Relaxed structures: InAl4Te7

In InAl4Te7, one In atom in 4 was replaced by Ga or Ge. All runs used one cell of 48 atoms, in which the atoms and the lattice relaxed.

Ga substituting for In in InAl4Te7 (Pmn21), 1 in 4, relaxed in r2SCAN:
48
Lattice="0 -7.1312 -6.9941 0 7.026 -6.8867 17.2729 0 0" pbc="T T T"
Te 4.287 -1.534 -12.436
Te 12.986 -1.534 -12.436
Al 4.267 0.999 -11.667
Al 13.006 0.999 -11.667
In 8.636 0.43 -10.455
Te 0 1.197 -9.103
Te 2.061 -2.152 -8.973
Te 15.212 -2.152 -8.973
Te 6.672 -1.99 -9.017
Te 10.601 -1.99 -9.017
Te 4.327 1.382 -9.004
Te 12.946 1.382 -9.004
Te 1.993 4.933 -8.794
Te 15.28 4.933 -8.794
Al 2.136 -4.623 -8.226
Al 15.137 -4.623 -8.226
Al 4.326 -1.168 -8.206
Al 12.947 -1.168 -8.206
Al 2.058 2.379 -8.022
Al 15.215 2.379 -8.022
In 0 6.63 -7.258
Ga 0 -0.83 -6.912
Te 8.636 -1.44 -5.76
Te 1.881 -5.392 -5.73
Te 15.391 -5.392 -5.73
Te 8.636 5.682 -5.735
Te 6.552 -4.982 -5.497
Te 10.721 -4.982 -5.497
Te 4.259 -1.416 -5.522
Te 13.014 -1.416 -5.522
Te 2.065 2.099 -5.472
Te 15.208 2.099 -5.472
Te 6.65 2.079 -5.405
Te 10.623 2.079 -5.405
Al 4.315 1.129 -4.728
Al 12.958 1.129 -4.728
Al 6.504 -2.515 -4.633
Al 10.769 -2.515 -4.633
Al 6.559 4.56 -4.568
Al 10.714 4.56 -4.568
In 8.636 0.457 -3.503
Te 0 1.486 -2.461
Te 6.633 -2.037 -2.07
Te 10.64 -2.037 -2.07
Te 4.389 1.383 -2.052
Te 12.884 1.383 -2.052
Al 4.347 -1.129 -1.215
Al 12.925 -1.129 -1.215

Ga substituting for In in InAl4Te7 (Pmn21), 1 in 4, relaxed in PBEsol:
48
Lattice="0 -6.9941 -6.8642 0 6.8535 -6.7206 17.0327 0 0" pbc="T T T"
Te 4.138 -1.62 -12.132
Te 12.894 -1.62 -12.132
Al 4.232 0.924 -11.414
Al 12.801 0.924 -11.414
In 8.516 0.301 -10.16
Te 0 1.143 -9.009
Te 1.967 -2.018 -8.804
Te 6.609 -2.037 -8.786
Te 10.424 -2.037 -8.786
Te 15.066 -2.018 -8.804
Te 4.371 1.405 -8.778
Te 12.661 1.405 -8.778
Al 2.102 -4.49 -8.083
Al 14.93 -4.49 -8.083
Al 4.263 -1.15 -8.026
Al 12.77 -1.15 -8.026
Al 2.042 2.348 -7.914
Al 14.991 2.348 -7.914
In 0 6.546 -6.978
Ga 0 -0.6 -6.619
Te 8.516 -1.402 -5.727
Te 8.516 5.546 -5.662
Te 1.844 -5.224 -5.574
Te 15.189 -5.224 -5.574
Te 6.534 -4.963 -5.443
Te 10.499 -4.963 -5.443
Te 4.122 -1.499 -5.363
Te 12.91 -1.499 -5.363
Te 1.965 1.987 -5.367
Te 15.068 1.987 -5.367
Te 6.592 1.938 -5.342
Te 10.44 1.938 -5.342
Al 6.428 -2.513 -4.556
Al 10.605 -2.513 -4.556
Al 4.249 1.054 -4.63
Al 12.784 1.054 -4.63
Al 6.463 4.398 -4.475
Al 10.57 4.398 -4.475
In 8.516 0.332 -3.356
Te 0 1.45 -2.467
Te 6.591 -2.027 -1.99
Te 10.441 -2.027 -1.99
Te 4.405 1.437 -1.981
Te 12.628 1.437 -1.981
Te 1.941 -1.967 -1.935
Te 15.092 -1.967 -1.935
Al 4.292 -1.085 -1.186
Al 12.741 -1.085 -1.186

Ge substituting for In in InAl4Te7 (Pmn21), 1 in 4, relaxed in r2SCAN:
48
Lattice="0 -7.2351 -7.1051 0 6.9342 -6.7964 17.1381 0 0" pbc="T T T"
Te 4.238 -1.633 -12.51
Te 12.9 -1.633 -12.51
Al 4.252 0.928 -11.68
Al 12.886 0.928 -11.68
In 8.569 0.251 -10.393
Te 1.982 -2.334 -9.138
Te 15.156 -2.334 -9.138
Te 0 1.057 -9.106
Te 6.55 -2.247 -9.023
Te 10.588 -2.247 -9.023
Te 4.359 1.205 -8.989
Te 12.779 1.205 -8.989
Te 2.078 4.72 -8.944
Te 15.06 4.72 -8.944
Al 2.016 -4.835 -8.183
Al 15.122 -4.835 -8.183
Al 4.241 -1.303 -8.221
Al 12.897 -1.303 -8.221
Al 2.123 2.285 -8.017
Al 15.015 2.285 -8.017
Ge 0 -1.162 -7.467
In 0 6.026 -6.55
Te 8.569 -1.492 -5.95
Te 2.001 -5.032 -5.611
Te 15.137 -5.032 -5.611
Te 4.166 -1.478 -5.555
Te 12.972 -1.478 -5.555
Te 8.569 5.625 -5.622
Te 6.586 -5.04 -5.537
Te 10.552 -5.04 -5.537
Te 2.014 2.059 -5.458
Te 15.124 2.059 -5.458
Te 6.605 1.999 -5.258
Te 10.533 1.999 -5.258
Al 6.436 -2.564 -4.756
Al 10.703 -2.564 -4.756
Al 4.213 1.053 -4.673
Al 12.925 1.053 -4.673
Al 6.472 4.522 -4.476
Al 10.666 4.522 -4.476
In 8.569 0.254 -3.734
Te 6.67 -1.825 -2.241
Te 10.469 -1.825 -2.241
Te 0 1.175 -2.159
Te 4.301 1.396 -2.008
Te 12.837 1.396 -2.008
Al 4.265 -1.143 -1.298
Al 12.873 -1.143 -1.298

Ge substituting for In in InAl4Te7 (Pmn21), 1 in 4, relaxed in PBEsol:
48
Lattice="0 -7.0897 -6.959 0 6.7675 -6.6287 16.89 0 0" pbc="T T T"
Te 4.076 -1.697 -12.179
Te 12.814 -1.697 -12.179
Al 4.192 0.87 -11.414
Al 12.699 0.87 -11.414
In 8.445 0.123 -10.114
Te 1.921 -2.213 -8.985
Te 14.969 -2.213 -8.985
Te 0 1.033 -8.992
Te 6.497 -2.249 -8.792
Te 10.393 -2.249 -8.792
Te 4.379 1.26 -8.749
Te 12.511 1.26 -8.749
Al 1.993 -4.701 -8.039
Al 14.897 -4.701 -8.039
Al 4.187 -1.259 -8.024
Al 12.703 -1.259 -8.024
Al 2.081 2.266 -7.852
Al 14.809 2.266 -7.852
Ge 0 -1.059 -7.23
In 0 6.024 -6.263
Te 8.445 -1.445 -5.883
Te 8.445 5.511 -5.582
Te 6.537 -5.014 -5.487
Te 10.353 -5.014 -5.487
Te 1.913 -4.929 -5.469
Te 14.977 -4.929 -5.469
Te 4.02 -1.539 -5.382
Te 12.87 -1.539 -5.382
Te 1.895 1.948 -5.307
Te 14.995 1.948 -5.307
Te 6.536 1.886 -5.211
Te 10.354 1.886 -5.211
Al 6.345 -2.556 -4.673
Al 10.545 -2.556 -4.673
Al 4.149 1.004 -4.569
Al 12.741 1.004 -4.569
Al 6.377 4.383 -4.402
Al 10.513 4.383 -4.402
In 8.445 0.176 -3.563
Te 0 1.131 -2.175
Te 1.968 -2.069 -2.127
Te 14.922 -2.069 -2.127
Te 6.577 -1.885 -2.137
Te 10.313 -1.885 -2.137
Te 4.327 1.443 -1.929
Te 12.563 1.443 -1.929
Al 4.187 -1.104 -1.262
Al 12.703 -1.104 -1.262
